Relaxed structures: Ti2PtNiSi2

A uniaxial stress strained Ti2PtNiSi2 along [11-20]. Positive strain is tensile. Indices refer to the conventional cell of the ordered crystal (R3m). On the cubic axes of the simpler crystal in which Ni and Pt aren't told apart, [11-20] is of the type <110>. The atoms and the rest of the lattice relaxed, so that the only stress is the imposed one.

Ti2PtNiSi2 (R3m), relaxed in PBEsol (VASP):
{"group": "R3m", "cell": {"a": 4.019, "c": 19.728}, "sites": [["Ni", "3a", 0, 0, 0.3752], ["Pt", "3a", 0, 0, 0.8748], ["Si", "3a", 0, 0, 0.0034], ["Si", "3a", 0, 0, 0.4955], ["Ti", "3a", 0, 0, 0.2551], ["Ti", "3a", 0, 0, 0.746]]}

Ti2PtNiSi2 (R3m), relaxed in BLYP (Quantum ESPRESSO):
{"group": "R3m", "cell": {"a": 4.116, "c": 20.204}, "sites": [["Ni", "3a", 0, 0, 0.3752], ["Pt", "3a", 0, 0, 0.8749], ["Si", "3a", 0, 0, 0.0035], ["Si", "3a", 0, 0, 0.4954], ["Ti", "3a", 0, 0, 0.2549], ["Ti", "3a", 0, 0, 0.7462]]}

Ti2PtNiSi2 (R3m), relaxed in SCAN+rVV10 (VASP):
{"group": "R3m", "cell": {"a": 4.017, "c": 19.688}, "sites": [["Ni", "3a", 0, 0, 0.6246], ["Pt", "3a", 0, 0, 0.1254], ["Si", "3a", 0, 0, 0.5039], ["Si", "3a", 0, 0, 0.997], ["Ti", "3a", 0, 0, 0.254], ["Ti", "3a", 0, 0, 0.7451]]}

Ti2PtNiSi2 (R3m), relaxed in LAK (VASP):
{"group": "R3m", "cell": {"a": 4.069, "c": 19.978}, "sites": [["Ni", "3a", 0, 0, 0.6246], ["Pt", "3a", 0, 0, 0.1254], ["Si", "3a", 0, 0, 0.5039], ["Si", "3a", 0, 0, 0.9971], ["Ti", "3a", 0, 0, 0.2537], ["Ti", "3a", 0, 0, 0.7453]]}

Ti2PtNiSi2 (R3m), -1.2% uniaxial strain along [11-20], relaxed in r2SCAN (VASP):
{"group": "Cm", "cell": {"a": 7.027, "b": 3.991, "c": 7.036, "beta": 109.66}, "sites": [["Ni", "2a", 0.3756, 0, 0.1256], ["Pt", "2a", 0.3747, 0.5, 0.6243], ["Si", "2a", 0.0033, 0, 0.0097], ["Si", "2a", 0.4965, 0, 0.4858], ["Ti", "2a", 0.2461, 0.5, 0.2387], ["Ti", "2a", 0.2538, 0, 0.766]]}

Ti2PtNiSi2 (R3m), -1.2% uniaxial strain along [11-20], relaxed in PBEsol (VASP):
{"group": "Cm", "cell": {"a": 6.991, "b": 3.971, "c": 7.003, "beta": 109.66}, "sites": [["Ni", "2a", 0.3755, 0, 0.1255], ["Pt", "2a", 0.3747, 0.5, 0.6244], ["Si", "2a", 0.0034, 0, 0.0098], ["Si", "2a", 0.4965, 0, 0.4855], ["Ti", "2a", 0.246, 0.5, 0.2387], ["Ti", "2a", 0.2538, 0, 0.7661]]}

Ti2PtNiSi2 (R3m), -1.2% uniaxial strain along [11-20], relaxed in BLYP (Quantum ESPRESSO):
{"group": "Cm", "cell": {"a": 7.16, "b": 4.067, "c": 7.172, "beta": 109.69}, "sites": [["Ni", "2a", 0.3755, 0, 0.1253], ["Pt", "2a", 0.3748, 0.5, 0.6245], ["Si", "2a", 0.0034, 0, 0.0101], ["Si", "2a", 0.4963, 0, 0.4853], ["Ti", "2a", 0.2462, 0.5, 0.2393], ["Ti", "2a", 0.2537, 0, 0.7654]]}

Ti2PtNiSi2 (R3m), -1.2% uniaxial strain along [11-20], relaxed in SCAN+rVV10 (VASP):
{"group": "Cm", "cell": {"a": 6.989, "b": 3.969, "c": 6.988, "beta": 109.68}, "sites": [["Ni", "2a", 0.1244, 0.5, 0.874], ["Pt", "2a", 0.1255, 0, 0.3762], ["Si", "2a", 0.0029, 0.5, 0.5123], ["Si", "2a", 0.497, 0.5, 0.9913], ["Ti", "2a", 0.2466, 0.5, 0.2347], ["Ti", "2a", 0.2537, 0, 0.7615]]}

Ti2PtNiSi2 (R3m), -1.2% uniaxial strain along [11-20], relaxed in LAK (VASP):
{"group": "Cm", "cell": {"a": 7.077, "b": 4.02, "c": 7.089, "beta": 109.66}, "sites": [["Ni", "2a", 0.3754, 0, 0.1259], ["Pt", "2a", 0.3748, 0.5, 0.6238], ["Si", "2a", 0.0029, 0, 0.0086], ["Si", "2a", 0.4971, 0, 0.4877], ["Ti", "2a", 0.2459, 0.5, 0.2394], ["Ti", "2a", 0.2539, 0, 0.7647]]}

Ti2PtNiSi2 (R3m), +1.2% uniaxial strain along [11-20], relaxed in r2SCAN (VASP):
{"group": "Cm", "cell": {"a": 6.969, "b": 4.088, "c": 6.981, "beta": 109.23}, "sites": [["Ni", "2a", 0.3749, 0, 0.1259], ["Pt", "2a", 0.3748, 0.5, 0.6244], ["Si", "2a", 0.0034, 0, 0.0102], ["Si", "2a", 0.4947, 0, 0.4873], ["Ti", "2a", 0.2459, 0.5, 0.2376], ["Ti", "2a", 0.2563, 0, 0.7646]]}

Ti2PtNiSi2 (R3m), +1.2% uniaxial strain along [11-20], relaxed in PBEsol (VASP):
{"group": "Cm", "cell": {"a": 6.932, "b": 4.067, "c": 6.946, "beta": 109.22}, "sites": [["Ni", "2a", 0.3749, 0, 0.1257], ["Pt", "2a", 0.3749, 0.5, 0.6245], ["Si", "2a", 0.0034, 0, 0.0105], ["Si", "2a", 0.4945, 0, 0.4871], ["Ti", "2a", 0.246, 0.5, 0.2375], ["Ti", "2a", 0.2563, 0, 0.7646]]}

Ti2PtNiSi2 (R3m), +1.2% uniaxial strain along [11-20], relaxed in BLYP (Quantum ESPRESSO):
{"group": "Cm", "cell": {"a": 7.099, "b": 4.165, "c": 7.113, "beta": 109.18}, "sites": [["Ni", "2a", 0.3748, 0, 0.1257], ["Pt", "2a", 0.3749, 0.5, 0.6247], ["Si", "2a", 0.0035, 0, 0.0107], ["Si", "2a", 0.4945, 0, 0.4869], ["Ti", "2a", 0.2462, 0.5, 0.2382], ["Ti", "2a", 0.256, 0, 0.7639]]}

Ti2PtNiSi2 (R3m), +1.2% uniaxial strain along [11-20], relaxed in SCAN+rVV10 (VASP):
{"group": "Cm", "cell": {"a": 6.932, "b": 4.065, "c": 6.935, "beta": 109.29}, "sites": [["Ni", "2a", 0.3752, 0, 0.1263], ["Pt", "2a", 0.3745, 0.5, 0.624], ["Si", "2a", 0.003, 0, 0.0092], ["Si", "2a", 0.4952, 0, 0.489], ["Ti", "2a", 0.2464, 0.5, 0.2376], ["Ti", "2a", 0.2557, 0, 0.7639]]}

Ti2PtNiSi2 (R3m), +1.2% uniaxial strain along [11-20], relaxed in LAK (VASP):
{"group": "Cm", "cell": {"a": 7.02, "b": 4.118, "c": 7.034, "beta": 109.2}, "sites": [["Ni", "2a", 0.3748, 0, 0.1263], ["Pt", "2a", 0.3748, 0.5, 0.624], ["Si", "2a", 0.003, 0, 0.009], ["Si", "2a", 0.4955, 0, 0.489], ["Ti", "2a", 0.2461, 0.5, 0.2384], ["Ti", "2a", 0.2558, 0, 0.7633]]}

Ti2PtNiSi2 (R3m), +2.4% uniaxial strain along [11-20], relaxed in r2SCAN (VASP):
{"group": "Cm", "cell": {"a": 6.942, "b": 4.137, "c": 6.956, "beta": 109.02}, "sites": [["Ni", "2a", 0.3745, 0, 0.1261], ["Pt", "2a", 0.3749, 0.5, 0.6245], ["Si", "2a", 0.0035, 0, 0.0104], ["Si", "2a", 0.4939, 0, 0.4879], ["Ti", "2a", 0.2458, 0.5, 0.2371], ["Ti", "2a", 0.2574, 0, 0.7639]]}

Ti2PtNiSi2 (R3m), +2.4% uniaxial strain along [11-20], relaxed in PBEsol (VASP):
{"group": "Cm", "cell": {"a": 6.905, "b": 4.115, "c": 6.92, "beta": 109.01}, "sites": [["Ni", "2a", 0.3746, 0, 0.1259], ["Pt", "2a", 0.3749, 0.5, 0.6246], ["Si", "2a", 0.0035, 0, 0.0108], ["Si", "2a", 0.4936, 0, 0.4878], ["Ti", "2a", 0.2459, 0.5, 0.237], ["Ti", "2a", 0.2574, 0, 0.7639]]}

Ti2PtNiSi2 (R3m), +2.4% uniaxial strain along [11-20], relaxed in BLYP (Quantum ESPRESSO):
{"group": "Cm", "cell": {"a": 7.071, "b": 4.215, "c": 7.085, "beta": 108.94}, "sites": [["Ni", "2a", 0.3744, 0, 0.1258], ["Pt", "2a", 0.375, 0.5, 0.6248], ["Si", "2a", 0.0037, 0, 0.0109], ["Si", "2a", 0.4938, 0, 0.4875], ["Ti", "2a", 0.2461, 0.5, 0.2377], ["Ti", "2a", 0.2571, 0, 0.7633]]}

Ti2PtNiSi2 (R3m), +2.4% uniaxial strain along [11-20], relaxed in SCAN+rVV10 (VASP):
{"group": "Cm", "cell": {"a": 6.906, "b": 4.114, "c": 6.911, "beta": 109.11}, "sites": [["Ni", "2a", 0.3749, 0, 0.1266], ["Pt", "2a", 0.3746, 0.5, 0.6241], ["Si", "2a", 0.0031, 0, 0.0093], ["Si", "2a", 0.4945, 0, 0.4896], ["Ti", "2a", 0.2461, 0.5, 0.2371], ["Ti", "2a", 0.2568, 0, 0.7632]]}

Ti2PtNiSi2 (R3m), +2.4% uniaxial strain along [11-20], relaxed in LAK (VASP):
{"group": "Cm", "cell": {"a": 6.995, "b": 4.167, "c": 7.008, "beta": 108.99}, "sites": [["Ni", "2a", 0.3745, 0, 0.1264], ["Pt", "2a", 0.3749, 0.5, 0.6241], ["Si", "2a", 0.003, 0, 0.0092], ["Si", "2a", 0.4947, 0, 0.4896], ["Ti", "2a", 0.2459, 0.5, 0.2379], ["Ti", "2a", 0.257, 0, 0.7628]]}

Ti2PtNiSi2 (R3m), +2.4% uniaxial strain along [11-20], other dimensions held, relaxed in r2SCAN (VASP):
{"group": "Cm", "cell": {"a": 6.997, "b": 4.137, "c": 7.008, "beta": 109.44}, "sites": [["Ni", "2a", 0.3747, 0, 0.126], ["Pt", "2a", 0.3748, 0.5, 0.6245], ["Si", "2a", 0.0034, 0, 0.0102], ["Si", "2a", 0.4942, 0, 0.4881], ["Ti", "2a", 0.2461, 0.5, 0.2375], ["Ti", "2a", 0.2568, 0, 0.7636]]}

Ti2PtNiSi2 (R3m), +2.4% uniaxial strain along [11-20], other dimensions held, relaxed in PBEsol (VASP):
{"group": "Cm", "cell": {"a": 6.961, "b": 4.115, "c": 6.973, "beta": 109.43}, "sites": [["Ni", "2a", 0.3747, 0, 0.1258], ["Pt", "2a", 0.3748, 0.5, 0.6246], ["Si", "2a", 0.0034, 0, 0.0105], ["Si", "2a", 0.494, 0, 0.488], ["Ti", "2a", 0.2462, 0.5, 0.2374], ["Ti", "2a", 0.2569, 0, 0.7637]]}

Ti2PtNiSi2 (R3m), +2.4% uniaxial strain along [11-20], other dimensions held, relaxed in BLYP (Quantum ESPRESSO):
{"group": "Cm", "cell": {"a": 7.129, "b": 4.215, "c": 7.141, "beta": 109.44}, "sites": [["Ni", "2a", 0.3746, 0, 0.1258], ["Pt", "2a", 0.3748, 0.5, 0.6248], ["Si", "2a", 0.0035, 0, 0.0107], ["Si", "2a", 0.4941, 0, 0.4876], ["Ti", "2a", 0.2464, 0.5, 0.2381], ["Ti", "2a", 0.2566, 0, 0.763]]}

Ti2PtNiSi2 (R3m), +2.4% uniaxial strain along [11-20], other dimensions held, relaxed in SCAN+rVV10 (VASP):
{"group": "Cm", "cell": {"a": 6.958, "b": 4.114, "c": 6.961, "beta": 109.46}, "sites": [["Ni", "2a", 0.375, 0, 0.1265], ["Pt", "2a", 0.3745, 0.5, 0.6241], ["Si", "2a", 0.003, 0, 0.0092], ["Si", "2a", 0.4948, 0, 0.4899], ["Ti", "2a", 0.2463, 0.5, 0.2375], ["Ti", "2a", 0.2564, 0, 0.7628]]}

Ti2PtNiSi2 (R3m), +2.4% uniaxial strain along [11-20], other dimensions held, relaxed in LAK (VASP):
{"group": "Cm", "cell": {"a": 7.048, "b": 4.167, "c": 7.061, "beta": 109.43}, "sites": [["Ni", "2a", 0.3747, 0, 0.1263], ["Pt", "2a", 0.3747, 0.5, 0.6241], ["Si", "2a", 0.0029, 0, 0.009], ["Si", "2a", 0.495, 0, 0.4896], ["Ti", "2a", 0.2463, 0.5, 0.2383], ["Ti", "2a", 0.2565, 0, 0.7627]]}
